Crystal record: BaSrB2O5 (P1)

This crystal was derived from Sr2B2S5 (P1) by replacing 50% of the Sr by Ba in an ordered pattern, then replacing S by O.

Our DFT code relaxed the cell in r2SCAN, with our DFT code's soft PAW datasets, plane waves to 500 eV, Gaussian smearing of 0.02 eV. That geometry also served for the hybrid HSE06 (our DFT code). A copy was also relaxed with PBEsol (our DFT code).

Computing times, on virtual CPUs of a shared Intel Xeon server
Method | k-points | One run
r2SCAN (our DFT code) | 6×5×4 | 2.9 min on 1 CPU
PBEsol (our DFT code) | 6×5×4 | 91 s on 1 CPU
r2SCAN+D4 (our DFT code) | 6×5×4 | 84 s on 1 CPU
RS-DDH (VASP) | 3×3×2 | not given
HSE06 (our DFT code) | 3×3×2 | 45 s on 1 CPU
One run is the wall time to compute the 9-atom cell from scratch, at fixed geometry with those k-points, plus any analysis of its bands, orbitals and charges, which differs between methods. One run of RS-DDH (VASP) leaves out the run for its permittivity.

An atom moved by 1.2 Å as the cell relaxed, so its bonds may not be those that it was built with. The cell's proportions changed by 75% as it relaxed.

Property | Method and value
Band gap (eV) | r2SCAN gives 4.77, HSE06 gives 5.91, PBEsol gives 4.22
Formation energy (eV/atom) | r2SCAN gives −3.002, PBEsol gives −2.845
Volume per atom (Å³) | r2SCAN gives 14.69, PBEsol gives 14.44
Mean static permittivity | r2SCAN gives 7.9, PBEsol gives 8.5
Bulk modulus (GPa) | PBEsol gives 70

In r2SCAN the gap is indirect; the valence edge is mainly O p; the conduction edge is mainly Ba s, O s and Sr s. The hybrid RS-DDH in the program VASP disagrees on the band gap, giving 7.53 eV.

At 0 K, r2SCAN finds no imaginary vibration at the zone centre.

Triclinic, P1 (No. 1), with a = 4.005 Å, b = 5.400 Å, c = 6.532 Å, α = 69.5°, β = 88.5°, γ = 88.9°
B (0.952, 0.176, 0.412), (0.613, 0.437, 0.056)
O (0.031, 0.375, 0.480), (0.576, 0.674, 0.083), (0.031, 0.918, 0.526), (0.759, 0.212, 0.223), (0.528, 0.382, 0.877)
Ba (0.065, 0.022, 0.904)
Sr (0.530, 0.658, 0.479)